Relaxed structures: HfZrTiN3

In HfZrTiN3, one N atom in 12 (next to 3 Hf and 3 Zr) was replaced by C or F. All runs used one cell of 24 atoms, in which the atoms and the lattice relaxed.

C substituting for N (next to 3 Hf and 3 Zr) in HfZrTiN3 (P3m1), 1 in 12, relaxed in PBEsol (VASP):
{"group": "P3m1", "cell": {"a": 6.292, "c": 7.644}, "sites": [["C", "1a", 0, 0, 0.8289], ["Hf", "1c", "2/3", "1/3", 0.6582], ["Hf", "3d", 0.1659, 0.3318, 0.6588], ["N", "1b", "1/3", "2/3", 0.4905], ["N", "1c", "2/3", "1/3", 0.1844], ["N", "3d", 0.0001, 0.5, 0.8262], ["N", "3d", 0.1669, 0.3337, 0.1827], ["N", "3d", 0.3347, 0.1673, 0.4915], ["Ti", "1a", 0, 0, 0.3313], ["Ti", "3d", 0.0002, 0.5001, 0.3316], ["Zr", "1b", "1/3", "2/3", 0.0091], ["Zr", "3d", 0.3324, 0.1662, 0.0084]]}

F substituting for N (next to 3 Hf and 3 Zr) in HfZrTiN3 (P3m1), 1 in 12, relaxed in PBEsol (VASP):
{"group": "P3m1", "cell": {"a": 6.31, "c": 7.646}, "sites": [["F", "1a", 0, 0, 0.8168], ["Hf", "1c", "2/3", "1/3", 0.6615], ["Hf", "3d", 0.1763, 0.3526, 0.649], ["N", "1b", "1/3", "2/3", 0.4853], ["N", "1c", "2/3", "1/3", 0.1896], ["N", "3d", 0.1658, 0.3317, 0.1813], ["N", "3d", 0.3297, 0.1648, 0.4954], ["N", "3d", 0.5002, 0.0003, 0.8265], ["Ti", "1a", 0, 0, 0.3319], ["Ti", "3d", 0.0029, 0.5014, 0.3327], ["Zr", "1b", "1/3", "2/3", 0.0058], ["Zr", "3d", 0.3507, 0.1754, 0.0181]]}
